Relaxed structures: UB2C

In UB2C, every U atom was replaced by Sc, Y or Er. Each began in the structure of UB2C, and the atoms and the lattice relaxed within its symmetry.

YB2C (Pmma), relaxed in r2SCAN (VASP):
{"group": "Pmma", "cell": {"a": 6.115, "b": 3.542, "c": 4.143}, "sites": [["B", "4j", 0.0972, 0.5, 0.829], ["C", "2d", 0, 0.5, 0.5], ["Y", "2e", 0.25, 0, 0.2969]]}

YB2C (Pmma), held on the lattice of UB2C, relaxed in PBEsol (our DFT code):
{"group": "Pmma", "cell": {"a": 5.982, "b": 3.439, "c": 4.067}, "sites": [["B", "4j", 0.0992, 0.5, 0.8328], ["C", "2d", 0, 0.5, 0.5], ["Y", "2e", 0.25, 0, 0.2959]]}

YB2C (Pmma), held on the lattice of UB2C, relaxed in r2SCAN (VASP):
{"group": "Pmma", "cell": {"a": 5.99, "b": 3.488, "c": 4.091}, "sites": [["B", "4j", 0.0983, 0.5, 0.831], ["C", "2d", 0, 0.5, 0.5], ["Y", "2e", 0.25, 0, 0.2957]]}
